Relaxed structures: Ta4Mo

Films of Ta4Mo were cut with (001) or (101) faces. Each has the bulk's composition, and bare surfaces. Indices refer to the conventional cell of the ordered crystal (I4/mmm). On the cubic axes of the simpler crystal in which Mo and Ta aren't told apart, (001) is of the type {100} and (101) is of the type {510}. The in-plane lattice was held at the bulk's, and all atoms relaxed.

Ta4Mo (I4/mmm), relaxed in r2SCAN:
{"group": "I4/mmm", "cell": {"a": 3.255, "c": 16.505}, "sites": [["Mo", "2a", 0, 0, 0], ["Ta", "4e", 0, 0, 0.1993], ["Ta", "4e", 0, 0, 0.4049]]}

Ta4Mo (I4/mmm), relaxed in PBEsol:
{"group": "I4/mmm", "cell": {"a": 3.233, "c": 16.378}, "sites": [["Mo", "2a", 0, 0, 0], ["Ta", "4e", 0, 0, 0.1995], ["Ta", "4e", 0, 0, 0.4045]]}

The (001) surface of Ta4Mo (I4/mmm), 8.2 Å film, relaxed in r2SCAN:
5
Lattice="3.2546 0 0 0 3.2546 0 0 0 19.5335" pbc="T T F"
Ta 1.627 1.627 6.657
Ta 0 0 8.167
Mo 1.627 1.627 9.767
Ta 0 0 11.366
Ta 1.627 1.627 12.876

The (001) surface of Ta4Mo (I4/mmm), 8.2 Å film, relaxed in PBEsol:
5
Lattice="3.2328 0 0 0 3.2328 0 0 0 19.5335" pbc="T T F"
Ta 1.616 1.616 6.672
Ta 0 0 8.173
Mo 1.616 1.616 9.767
Ta 0 0 11.36
Ta 1.616 1.616 12.861

The (101) surface of Ta4Mo (I4/mmm), 9.5 Å film, relaxed in r2SCAN:
15
Lattice="3.2546 0 0 -1.6273 8.4114 0 0 0 21.9094" pbc="T T F"
Ta 1.627 1.097 6.706
Ta 1.627 4.501 7.279
Mo 1.627 7.796 7.766
Ta 0 2.547 8.392
Ta 0 5.895 9.009
Ta 1.627 0.594 9.71
Ta 1.627 3.896 10.258
Mo 1.627 7.15 10.955
Ta 0 1.991 11.652
Ta 0 5.294 12.199
Ta 0 8.404 12.9
Ta 1.627 3.341 13.518
Mo 1.627 6.503 14.144
Ta 0 1.386 14.631
Ta 0 4.791 15.203

The (101) surface of Ta4Mo (I4/mmm), 9.5 Å film, relaxed in PBEsol:
15
Lattice="3.2328 0 0 -1.6164 8.3473 0 0 0 21.9094" pbc="T T F"
Ta 1.616 1.102 6.725
Ta 1.616 4.495 7.287
Mo 1.616 7.745 7.795
Ta 0 2.544 8.403
Ta 0 5.852 9.025
Ta 1.616 0.602 9.712
Ta 1.616 3.871 10.261
Mo 1.616 7.095 10.955
Ta 0 1.972 11.649
Ta 0 5.241 12.198
Ta 0 8.339 12.884
Ta 1.616 3.299 13.507
Mo 1.616 6.445 14.114
Ta 0 1.348 14.622
Ta 0 4.741 15.185
